Computed properties of Hg2Be5S7 (I-4m2)

This crystal was derived from Hg2Zn5Te7 (I-4m2; itself made from ZnTe by substitution) by replacing Te by S, then replacing Zn by Be.

How was it computed?
PBEsol: plane-wave DFT (our DFT code), gave the structure
HSE06: hybrid DFT (our DFT code), relaxed for itself
DD-r2SCANH+SOC: dielectric-dependent hybrid DFT (our DFT code), at the PBEsol geometry

Computing times, on virtual CPUs of a shared AMD EPYC server
Method | k-points | One run
PBEsol (our DFT code) | 7×7×7 | 61 s on 1 CPU
r2SCAN (our DFT code) | 7×7×7 | 43 s on 1 CPU
HLE17 (VASP) | 7×7×7 | not given
DD-r2SCANH+SOC (our DFT code) | 4×4×4 | 3.4 min on 8 CPUs
HSE06 (our DFT code) | 4×4×4 | 68 s on 2 CPUs
One run is the wall time to compute the 14-atom cell from scratch, at fixed geometry with those k-points, plus any analysis of its bands, orbitals and charges, which differs between methods. One run of DD-r2SCANH+SOC (our DFT code) leaves out the run for its permittivity. Semilocal runs correct the energies, forces and stresses of HSE06 (our DFT code) for a coarse k-mesh, and a single run's time leaves them out.

The formation energy's elemental references include the S8 molecule. DD-r2SCANH is a dielectric-dependent global hybrid on r2SCAN, whose share of exact exchange is 1/ε∞. By the cell's electronic permittivity in r2SCAN, 1/ε∞ is 16.1%. The HSE06 k-mesh is coarse, which can put its gap about 0.05 eV off.

Where are the atoms?
The crystal is tetragonal (I-4m2). Its primitive cell in POSCAR format:
Hg2Be5S7
1.0
0 -3.552 0
-3.552 0 0
1.776 -1.776 -18.7105
Be S Hg
5 7 2
Direct
0.1253 0.8747 0.7494
0.5625 0.4375 0.875
0 0 0
0.4375 0.5625 0.125
0.8747 0.1253 0.2506
0.1554 0.3446 0.6892
0.5938 0.9062 0.8124
0.0313 0.4687 0.9375
0.4687 0.0313 0.0625
0.9062 0.5938 0.1876
0.3446 0.1554 0.3108
0.75 0.75 0.5
0.7029 0.2971 0.5941
0.2971 0.7029 0.4059

What does the calculation predict?
Method | Band gap (eV) | Formation energy (eV/atom) | Volume per atom (Å³) | Harmonic-mean electron mass (m_e)
PBEsol | 0.95 | −0.785 | 16.86 | 0.314
HSE06 | 1.89 | −0.851 | 17.10 | 0.421
DD-r2SCANH+SOC | 2.23 | n/a | n/a | n/a

In PBEsol the gap is direct; the valence edge is mainly S p; the conduction edge is mainly Hg s and S p.

What is known of its stability?
At 0 K, PBEsol finds a vibration that is very soft or unstable.